Computed properties of InGa3Al2P6 (Pm)

The starting structure is that of GaP (F-43m), with 1/3 of the Ga replaced by Al and 1/6 of the Ga replaced by In in one ordered arrangement.

The geometry is from PBE (VASP, 450 eV cutoff) under symmetry constraints. Single-point runs followed with G0W0@PBE (VASP). Values from the machine-learned potential SevenNet-l3i5 follow a separate relaxation.

Computing times, on virtual CPUs of a shared server
Method | k-points | One run
PBE (VASP) | 5×7×2 | not given
r2SCAN (GPAW) | 5×7×2 | 6.6 min on 4 CPUs
HSE06@PBE (GPAW) | 3×4×1 | 64 s on 2 CPUs
G0W0@PBE (VASP) | 2×3×1 | not given
SevenNet-l3i5 | n/a | 1.2 s on 1 CPU
One run is the wall time to compute the 12-atom cell from scratch, at fixed geometry with those k-points, plus any analysis of its bands, orbitals and charges, which differs between methods.

The G0W0@PBE gap is rough, as its k-mesh is coarse. The formation energy's elemental references include orthorhombic P.

The crystal is monoclinic (Pm). Its primitive cell in POSCAR format:
InGa3Al2P6
1.0
0 -0.0026 5.5709
3.9417 0 0
0 11.855 0
Al P Ga In
2 6 3 1
Direct
0.999 0 0.0065
0.0021 0 0.3331
0.2547 0 0.4968
0.2541 0 0.1691
0.7593 0.5 0.0116
0.2152 0 0.8335
0.7574 0.5 0.6558
0.7563 0.5 0.3334
0.9995 0 0.6595
0.5015 0.5 0.4955
0.5013 0.5 0.1714
0.4995 0.5 0.8337

At 0 K, PBE finds no imaginary vibration at the zone centre.

Band gap (eV): PBE gives 1.51, G0W0@PBE gives 2.17
Formation energy (eV/atom): PBE gives −0.448, SevenNet-l3i5 gives −0.460
Volume per atom (Å³): PBE gives 21.69, SevenNet-l3i5 gives 21.67
Mean static permittivity: PBE gives 12.3
Bulk modulus (GPa): PBE gives 75, SevenNet-l3i5 gives 72

In PBE the gap is nearly direct; the valence edge is mainly P p.